Relaxed structures: In2Al3P3As2

Films of In2Al3P3As2 were cut with (010) or (100) faces. Each has the bulk's composition, and bare surfaces. Indices refer to the conventional cell of the ordered crystal (Imm2). On the tetragonal axes of the simpler crystal in which P and As aren't told apart, (010) is of the type {100} and (100) is of the type {100}. The in-plane lattice was held at the bulk's, and all atoms relaxed.

In2Al3P3As2 (Imm2), relaxed in PBEsol:
{"group": "Imm2", "cell": {"a": 4.028, "b": 4.048, "c": 28.508}, "sites": [["Al", "2b", 0, 0.5, 0.3944], ["Al", "2b", 0, 0.5, 0.5988], ["Al", "2b", 0, 0.5, 0.8028], ["As", "2a", 0, 0, 0.4427], ["As", "2a", 0, 0, 0.6471], ["In", "2b", 0, 0.5, 0.2044], ["In", "2b", 0, 0.5, 0], ["P", "2a", 0, 0, 0.0535], ["P", "2a", 0, 0, 0.2578], ["P", "2a", 0, 0, 0.8484]]}

In2Al3P3As2 (Imm2), relaxed in r2SCAN+D3(BJ)-ATM:
{"group": "Imm2", "cell": {"a": 4.02, "b": 4.04, "c": 28.537}, "sites": [["Al", "2a", 0, 0, 0.3944], ["Al", "2a", 0, 0, 0.5988], ["Al", "2a", 0, 0, 0.8029], ["As", "2b", 0, 0.5, 0.4426], ["As", "2b", 0, 0.5, 0.647], ["In", "2a", 0, 0, 0.2043], ["In", "2a", 0, 0, 0.9999], ["P", "2b", 0, 0.5, 0.0537], ["P", "2b", 0, 0.5, 0.258], ["P", "2b", 0, 0.5, 0.8485]]}

The (010) surface of In2Al3P3As2 (Imm2), 8.1 Å film, relaxed in HSE06:
40
Lattice="4.0336 0 0 0 28.6242 0 0 0 19.0724" pbc="T T F"
P 0 1.618 6.216
As 0 18.427 6.196
P 0 7.46 6.31
As 0 12.571 6.287
P 0 24.299 6.369
Al 2.017 2.631 6.906
In 2.017 19.819 6.947
Al 2.017 8.456 7.031
In 2.017 13.969 7.035
Al 2.017 25.349 6.959
In 0 0.194 8.336
In 0 5.993 8.397
Al 0 17.264 8.364
Al 0 23.076 8.385
Al 0 11.436 8.468
P 2.017 21.775 8.516
As 2.017 27.175 8.54
As 2.017 4.346 8.616
P 2.017 15.959 8.567
P 2.017 10.116 8.678
P 0 24.428 10.394
P 0 1.647 10.506
As 0 12.863 10.532
As 0 18.658 10.456
P 0 7.462 10.556
Al 2.017 25.748 10.604
Al 2.017 2.952 10.709
Al 2.017 8.763 10.688
In 2.017 14.506 10.736
In 2.017 20.305 10.676
Al 0 22.768 12.041
In 0 28.281 12.038
In 0 5.507 12.125
Al 0 11.037 12.114
Al 0 16.943 12.167
P 2.017 9.986 12.704
P 2.017 21.772 12.762
As 2.017 26.883 12.786
As 2.017 4.114 12.876
P 2.017 15.93 12.856

The (010) surface of In2Al3P3As2 (Imm2), 8.1 Å film, relaxed in PBEsol:
40
Lattice="4.0281 0 0 0 28.5077 0 0 0 19.0724" pbc="T T F"
P 0 1.589 6.208
As 0 18.358 6.187
P 0 7.414 6.291
As 0 12.522 6.274
P 0 24.188 6.36
Al 2.014 2.601 6.924
Al 2.014 8.406 7.043
In 2.014 19.734 6.98
Al 2.014 25.234 6.986
In 2.014 13.905 7.063
In 0 0.204 8.346
In 0 5.977 8.392
Al 0 17.209 8.359
Al 0 22.991 8.39
Al 0 11.398 8.459
P 2.014 21.696 8.532
As 2.014 4.334 8.62
P 2.014 15.909 8.571
As 2.014 27.073 8.555
P 2.014 10.083 8.677
P 0 24.336 10.395
P 0 1.655 10.501
P 0 7.442 10.54
As 0 12.819 10.518
As 0 18.587 10.452
Al 2.014 25.652 10.614
Al 2.014 2.955 10.713
Al 2.014 8.737 10.682
In 2.014 14.458 10.727
In 2.014 20.231 10.68
Al 0 22.66 12.029
In 0 28.159 12.009
In 0 5.48 12.093
Al 0 10.98 12.086
Al 0 16.855 12.148
P 2.014 9.934 12.712
P 2.014 21.668 12.781
As 2.014 26.776 12.798
As 2.014 4.104 12.885
P 2.014 15.843 12.864

The (010) surface of In2Al3P3As2 (Imm2), 8.1 Å film, relaxed in r2SCAN:
40
Lattice="4.0337 0 0 0 28.6438 0 0 0 19.0724" pbc="T T F"
P 0 1.617 6.219
As 0 18.438 6.2
P 0 7.463 6.307
As 0 12.577 6.289
P 0 24.322 6.373
Al 2.017 2.631 6.901
In 2.017 19.835 6.942
Al 2.017 8.461 7.019
In 2.017 13.98 7.028
Al 2.017 25.374 6.95
In 0 0.192 8.342
In 0 5.996 8.397
Al 0 17.279 8.366
Al 0 23.093 8.387
Al 0 11.441 8.468
P 2.017 21.793 8.514
As 2.017 27.189 8.539
As 2.017 4.344 8.609
P 2.017 15.974 8.561
P 2.017 10.119 8.669
P 0 24.441 10.403
P 0 1.652 10.511
As 0 12.867 10.533
As 0 18.666 10.463
P 0 7.471 10.558
Al 2.017 25.763 10.605
Al 2.017 2.957 10.706
Al 2.017 8.771 10.685
In 2.017 14.514 10.73
In 2.017 20.318 10.676
In 0 28.302 12.045
In 0 5.513 12.13
Al 0 11.052 12.122
Al 0 22.782 12.053
Al 0 16.953 12.172
P 2.017 10 12.699
P 2.017 21.785 12.766
As 2.017 26.899 12.783
As 2.017 4.116 12.872
P 2.017 15.939 12.853

The (010) surface of In2Al3P3As2 (Imm2), 8.1 Å film, relaxed in r2SCAN+D3(BJ)-ATM:
40
Lattice="4.0198 0 0 0 28.5372 0 0 0 19.0724" pbc="T T F"
P 0 1.616 6.217
As 0 18.358 6.197
P 0 7.437 6.311
As 0 12.519 6.295
P 0 24.228 6.365
Al 2.01 2.628 6.905
In 2.01 19.757 6.943
Al 2.01 25.281 6.947
Al 2.01 8.433 7.028
In 2.01 13.924 7.037
In 0 0.197 8.339
In 0 5.979 8.402
Al 0 17.214 8.366
Al 0 23.008 8.379
Al 0 11.399 8.477
P 2.01 21.711 8.511
As 2.01 27.089 8.537
As 2.01 4.331 8.618
P 2.01 15.913 8.567
P 2.01 10.081 8.683
P 0 24.35 10.389
P 0 1.645 10.505
As 0 12.821 10.535
As 0 18.599 10.454
P 0 7.443 10.561
Al 2.01 25.667 10.596
Al 2.01 2.945 10.706
Al 2.01 8.739 10.693
In 2.01 14.465 10.734
In 2.01 20.248 10.67
Al 0 22.702 12.044
In 0 28.193 12.036
In 0 5.488 12.129
Al 0 11.012 12.125
Al 0 16.897 12.167
P 2.01 9.96 12.708
P 2.01 21.706 12.762
As 2.01 26.788 12.777
As 2.01 4.09 12.875
P 2.01 15.884 12.855

The (100) surface of In2Al3P3As2 (Imm2), 8.1 Å film, relaxed in HSE06:
40
Lattice="28.6242 0 0 0 4.0539 0 0 0 19.0422" pbc="T T F"
P 15.931 0 5.953
P 9.683 0 6.209
As 3.964 0 6.391
P 22.041 0 6.403
As 27.106 0 6.512
In 14.61 2.027 6.537
Al 8.715 2.027 6.93
In 20.669 2.027 6.863
Al 2.948 2.027 7.297
Al 25.992 2.027 7.298
Al 17.062 0 8.019
Al 11.127 0 8.068
As 12.54 2.027 8.095
As 18.467 2.027 8.226
In 5.551 0 8.51
Al 22.953 0 8.574
P 7.1 2.027 8.607
In 28.46 0 8.785
P 24.255 2.027 8.864
P 1.381 2.027 9.03
P 15.693 0 10.013
P 9.943 0 10.178
In 14.148 2.027 10.257
P 21.412 0 10.436
Al 8.641 2.027 10.468
In 19.863 2.027 10.533
As 4.155 0 10.816
As 26.852 0 10.947
Al 2.75 2.027 11.024
Al 25.439 2.027 10.974
Al 11.68 0 11.744
Al 17.26 0 11.745
Al 23.027 0 12.113
In 6.357 0 12.179
In 0.298 0 12.505
As 12.794 2.027 12.53
P 7.728 2.027 12.639
As 18.276 2.027 12.651
P 23.995 2.027 12.833
P 1.618 2.027 13.089

The (100) surface of In2Al3P3As2 (Imm2), 8.1 Å film, relaxed in PBEsol:
40
Lattice="28.5077 0 0 0 4.0481 0 0 0 19.0422" pbc="T T F"
P 15.862 0 5.87
P 9.589 0 6.179
As 3.934 0 6.447
P 22.011 0 6.387
In 14.553 2.024 6.499
As 27.057 0 6.566
Al 8.641 2.024 6.948
In 20.637 2.024 6.864
Al 2.926 2.024 7.379
Al 25.932 2.024 7.358
Al 16.99 0 7.937
Al 11.054 0 8.021
As 12.465 2.024 8.028
As 18.393 2.024 8.153
In 5.498 0 8.573
Al 22.874 0 8.578
P 7.043 2.024 8.643
In 28.337 0 8.874
P 24.167 2.024 8.894
P 1.368 2.024 9.122
P 15.622 0 9.92
P 9.913 0 10.148
In 14.084 2.024 10.168
P 21.297 0 10.399
Al 8.62 2.024 10.464
In 19.752 2.024 10.469
As 4.139 0 10.889
As 26.719 0 11.014
Al 25.308 2.024 11.021
Al 2.736 2.024 11.105
Al 11.679 0 11.684
Al 17.18 0 11.664
Al 22.895 0 12.094
In 6.383 0 12.178
In 0.3 0 12.543
As 12.803 2.024 12.476
As 18.187 2.024 12.595
P 7.757 2.024 12.656
P 23.843 2.024 12.863
P 1.608 2.024 13.172

The (100) surface of In2Al3P3As2 (Imm2), 8.1 Å film, relaxed in r2SCAN:
40
Lattice="28.6438 0 0 0 4.054 0 0 0 19.0422" pbc="T T F"
P 15.944 0 5.927
P 9.662 0 6.206
As 3.956 0 6.419
P 22.08 0 6.403
As 27.144 0 6.539
In 14.618 2.027 6.509
Al 8.694 2.027 6.916
In 20.7 2.027 6.85
Al 2.937 2.027 7.31
Al 26.025 2.027 7.304
Al 11.129 0 8.049
Al 17.078 0 7.99
As 12.538 2.027 8.058
As 18.48 2.027 8.19
In 5.544 0 8.537
Al 22.981 0 8.579
P 7.101 2.027 8.613
In 28.477 0 8.825
P 24.285 2.027 8.868
P 1.386 2.027 9.057
P 15.708 0 9.985
P 9.963 0 10.174
In 14.156 2.027 10.217
P 21.423 0 10.429
Al 8.659 2.027 10.463
In 19.866 2.027 10.505
As 4.158 0 10.852
As 26.86 0 10.984
Al 25.451 2.027 10.993
Al 2.756 2.027 11.052
Al 11.703 0 11.738
Al 17.259 0 11.732
Al 23.016 0 12.126
In 6.378 0 12.192
In 0.297 0 12.534
As 12.822 2.027 12.503
P 7.758 2.027 12.639
As 18.278 2.027 12.624
P 23.984 2.027 12.836
P 1.622 2.027 13.115

The (100) surface of In2Al3P3As2 (Imm2), 8.1 Å film, relaxed in r2SCAN+D3(BJ)-ATM:
40
Lattice="28.5372 0 0 0 4.0402 0 0 0 19.0422" pbc="T T F"
P 15.892 0 5.951
P 9.644 0 6.21
As 3.949 0 6.398
P 21.992 0 6.404
As 27.03 0 6.516
In 14.565 2.02 6.538
Al 8.673 2.02 6.92
In 20.613 2.02 6.865
Al 2.93 2.02 7.292
Al 25.914 2.02 7.289
Al 17.012 0 8.017
Al 11.09 0 8.065
As 12.495 2.02 8.089
As 18.409 2.02 8.219
In 5.526 0 8.519
Al 22.89 0 8.576
P 7.079 2.02 8.611
In 28.367 0 8.794
P 24.19 2.02 8.864
P 1.38 2.02 9.034
P 15.648 0 10.008
P 9.921 0 10.179
In 14.098 2.02 10.248
P 21.348 0 10.431
Al 8.622 2.02 10.466
In 19.795 2.02 10.523
As 4.141 0 10.823
As 26.763 0 10.953
Al 2.743 2.02 11.025
Al 25.358 2.02 10.977
Al 11.646 0 11.753
Al 17.199 0 11.751
Al 22.941 0 12.122
In 6.344 0 12.177
In 0.296 0 12.504
As 12.762 2.02 12.526
P 7.723 2.02 12.639
As 18.218 2.02 12.644
P 23.912 2.02 12.832
P 1.623 2.02 13.091
